Relaxed structures: Mg2PN3

In Mg2PN3, every Mg atom was replaced by Be or Ca. Each began in the structure of Mg2PN3, and the atoms and the lattice relaxed within its symmetry.

Mg2PN3 (Cmc21), relaxed in vdW-DF3-opt2 (Quantum ESPRESSO):
{"group": "Cmc2_1", "cell": {"a": 9.74, "b": 5.663, "c": 4.753}, "sites": [["Mg", "8b", 0.1635, 0.1658, 0.5024], ["N", "4a", 0, 0.3885, 0.3748], ["N", "8b", 0.1412, 0.1964, 0.947], ["P", "4a", 0, 0.3378, 0.0201]]}

Be2PN3 (Cmc21), relaxed in PBEsol (VASP):
{"group": "Cmc2_1", "cell": {"a": 8.425, "b": 4.87, "c": 4.564}, "sites": [["Be", "8b", 0.171, 0.162, 0.5322], ["N", "4a", 0, 0.35, 0.3892], ["N", "8b", 0.1605, 0.1727, 0.9116], ["P", "4a", 0, 0.3232, 0.0169]]}

Be2PN3 (Cmc21), relaxed in vdW-DF3-opt2 (Quantum ESPRESSO):
{"group": "Cmc2_1", "cell": {"a": 8.445, "b": 4.883, "c": 4.581}, "sites": [["Be", "8b", 0.1711, 0.162, 0.5323], ["N", "4a", 0, 0.3491, 0.3899], ["N", "8b", 0.1608, 0.1724, 0.9112], ["P", "4a", 0, 0.3227, 0.0168]]}

Ca2PN3 (Cmc21), unstable to distortion according to a learned potential, relaxed in vdW-DF3-opt2 (Quantum ESPRESSO):
{"group": "Cmc2_1", "cell": {"a": 10.812, "b": 6.148, "c": 4.966}, "sites": [["Ca", "8b", 0.1579, 0.1779, 0.5153], ["N", "4a", 0, 0.4171, 0.6463], ["N", "8b", 0.1295, 0.2084, 0.0257], ["P", "4a", 0, 0.3455, 0.9782]]}
